Tetragonal MgTiOs2C4 from first principles

The starting structure is that of ScCoC2 (P4/nmm), with Co replaced by Os and Sc replaced by equal parts of Mg and Ti in one ordered arrangement.

How was it computed?
The geometry is from PBE (GPAW, 550 eV cutoff) under symmetry constraints. Values from the machine-learned potential PET-OMat-S follow a separate relaxation.

Computing times, on virtual CPUs of a shared server
Method | k-points | One run
PBE (GPAW) | 10×10×5 | 2.2 min on 2 CPUs
rSCAN (VASP) | 10×10×5 | not given
PET-OMat-S | n/a | under 1 s on 1 CPU
One run is the wall time to compute the 8-atom cell from scratch, at fixed geometry with those k-points, plus any analysis of its bands, orbitals and charges, which differs between methods.

A machine-learned potential finds that this structure, once disturbed, distorts and gains at least 92 meV per atom. The density of states is a broadened average over interpolated bands, and can be 20% or more from the value at the Fermi level itself. The formation energy's elemental references include diamond-cubic C.

Where are the atoms?
The crystal is tetragonal, P4mm (No. 99), with a = 3.593 Å, c = 7.393 Å. Its sites are C 1a (0, 0, 0.839), 1b (1/2, 1/2, 0.346), 1b (1/2, 1/2, 0.154), 1a (0, 0, 0.645); Mg 1b (1/2, 1/2, 0.632); Ti 1a (0, 0, 0.389); Os 2c (0, 1/2, 0.997).

What is known of its stability?
At 0 K, PET-OMat-S finds it unstable, with imaginary vibration at the zone centre (down to 92i cm⁻¹). In PBE it is unstable against its elements.

What does the calculation predict?
Property | Method and value
Formation energy (eV/atom) | PBE gives 0.442, PET-OMat-S gives 0.445
Volume per atom (Å³) | PBE gives 11.93, PET-OMat-S gives 11.96
Density of states at E_F (states/eV per atom) | PBE gives 0.48

It has no band gap in PBE, and the states at the Fermi level are mainly Os d.